Relaxed structures: RuPtGeSi

In RuPtGeSi, every Pt atom was replaced by Ni, Pd or Ir. Each began in the structure of RuPtGeSi, and the atoms and the lattice relaxed within its symmetry.

RuPtGeSi (P4mm), unstable to distortion according to a learned potential, relaxed in PBE (VASP):
{"group": "P4mm", "cell": {"a": 2.963, "c": 6.645}, "sites": [["Ge", "1b", 0.5, 0.5, 0.2277], ["Pt", "1a", 0, 0, 0.5388], ["Ru", "1a", 0, 0, 0.9699], ["Si", "1b", 0.5, 0.5, 0.7635]]}

RuNiGeSi (P4mm), relaxed in PBE (VASP):
{"group": "P4mm", "cell": {"a": 2.962, "c": 5.869}, "sites": [["Ge", "1b", 0.5, 0.5, 0.2606], ["Ni", "1a", 0, 0, 0.5198], ["Ru", "1a", 0, 0, 0.9787], ["Si", "1b", 0.5, 0.5, 0.7409]]}

RuIrGeSi (P4mm), unstable to distortion according to a learned potential, relaxed in PBE (VASP):
{"group": "P4mm", "cell": {"a": 2.931, "c": 6.446}, "sites": [["Ge", "1b", 0.5, 0.5, 0.2393], ["Ir", "1a", 0, 0, 0.5251], ["Ru", "1a", 0, 0, 0.9773], ["Si", "1b", 0.5, 0.5, 0.7582]]}

RuNiGeSi (P4mm), held on the lattice of RuPtGeSi, relaxed in PBE (VASP):
{"group": "P4mm", "cell": {"a": 2.963, "c": 6.645}, "sites": [["Ge", "1b", 0.5, 0.5, 0.2361], ["Ni", "1a", 0, 0, 0.5489], ["Ru", "1a", 0, 0, 0.9634], ["Si", "1b", 0.5, 0.5, 0.7516]]}
